Relaxed structures: Co7Ir

In Co7Ir, every Co atom was replaced by Cr, Ni or Ru. Each began in the structure of Co7Ir, and the atoms and the lattice relaxed within its symmetry.

Co7Ir (P4/mmm), spin-polarized, unstable to distortion according to a learned potential, relaxed in r2SCAN (VASP) (doubtful: it relaxed to a cell whose proportions differ from the given one's by over 8%):
{"group": "P4/mmm", "cell": {"a": 3.997, "c": 5.786}, "sites": [["Co", "1a", 0, 0, 0], ["Co", "1b", 0, 0, 0.5], ["Co", "1c", 0.5, 0.5, 0], ["Co", "4i", 0, 0.5, 0.2366], ["Ir", "1d", 0.5, 0.5, 0.5]]}

Cr7Ir (P4/mmm), spin-polarized, relaxed in r2SCAN (VASP) (doubtful):
{"group": "P4/mmm", "cell": {"a": 4.199, "c": 6.03}, "sites": [["Cr", "1a", 0, 0, 0], ["Cr", "1b", 0, 0, 0.5], ["Cr", "1c", 0.5, 0.5, 0], ["Cr", "4i", 0, 0.5, 0.2406], ["Ir", "1d", 0.5, 0.5, 0.5]]}

Ni7Ir (P4/mmm), spin-polarized, unstable to distortion according to a learned potential, relaxed in r2SCAN (VASP) (doubtful):
{"group": "P4/mmm", "cell": {"a": 4.167, "c": 5.165}, "sites": [["Ir", "1d", 0.5, 0.5, 0.5], ["Ni", "1a", 0, 0, 0], ["Ni", "1b", 0, 0, 0.5], ["Ni", "1c", 0.5, 0.5, 0], ["Ni", "4i", 0, 0.5, 0.2379]]}

Ru7Ir (P4/mmm), spin-polarized, unstable to distortion according to a learned potential, relaxed in r2SCAN (VASP) (doubtful):
{"group": "P4/mmm", "cell": {"a": 4.582, "c": 5.451}, "sites": [["Ir", "1d", 0.5, 0.5, 0.5], ["Ru", "1a", 0, 0, 0], ["Ru", "1b", 0, 0, 0.5], ["Ru", "1c", 0.5, 0.5, 0], ["Ru", "4i", 0, 0.5, 0.2481]]}

Cr7Ir (P4/mmm), held on the lattice of Co7Ir, relaxed in PBEsol (our DFT code):
{"group": "P4/mmm", "cell": {"a": 4.084, "c": 5.347}, "sites": [["Cr", "1a", 0, 0, 0], ["Cr", "1b", 0, 0, 0.5], ["Cr", "1c", 0.5, 0.5, 0], ["Cr", "4i", 0, 0.5, 0.2368], ["Ir", "1d", 0.5, 0.5, 0.5]]}

Cr7Ir (P4/mmm), held on the lattice of Co7Ir, relaxed in r2SCAN (VASP) (doubtful: it relaxed to a cell whose proportions differ from the given one's by over 8%):
{"group": "P4/mmm", "cell": {"a": 3.997, "c": 5.786}, "sites": [["Cr", "1a", 0, 0, 0], ["Cr", "1b", 0, 0, 0.5], ["Cr", "1c", 0.5, 0.5, 0], ["Cr", "4i", 0, 0.5, 0.2348], ["Ir", "1d", 0.5, 0.5, 0.5]]}
